InB2Sb3 (Imm2)

This crystal was derived from InGa2Sb3 (Imm2; itself made from GaSb by substitution) by replacing Ga by B.

GPAW relaxed the cell in PBE, with GPAW's PBE PAW data sets, plane waves to 550 eV, Gaussian smearing of 0.1 eV. A copy was also relaxed with the machine-learned potential PET-MAD-S 1.6.

Computing times, on virtual CPUs of a shared server
Method | k-points | One run
PBE (GPAW) | 9×9×9 | 3.3 min on 8 CPUs
PET-MAD-S 1.6 | n/a | under 1 s on 1 CPU
One run is the wall time to compute the 6-atom cell from scratch, at fixed geometry with those k-points, plus any analysis of its bands, orbitals and charges, which differs between methods.

The density of states is a broadened average over interpolated bands, and can be 20% or more from the value at the Fermi level itself.

The crystal is orthorhombic (Imm2). Its primitive cell in POSCAR format:
InB2Sb3
1.0
-3.9402 0 0
0 0 -5.8105
1.9701 -6.0204 -2.9053
B In Sb
2 1 3
Direct
0.3267 0.6713 0.6534
0.6733 0.3247 0.3466
0 0.9928 0
0.8085 0.9083 0.617
0.1915 0.5253 0.383
0.5 0.3276 0

At 0 K, PET-MAD-S 1.6 finds no imaginary vibration in a supercell of 48 atoms. In PBE it is unstable against its elements.

Method | Formation energy (eV/atom) | Volume per atom (Å³) | Bulk modulus (GPa) | Density of states at E_F (states/eV per atom)
PBE | 0.362 | 22.97 | n/a | 0.10
PET-MAD-S 1.6 | 0.276 | 22.46 | 74 | n/a

It has no band gap in PBE.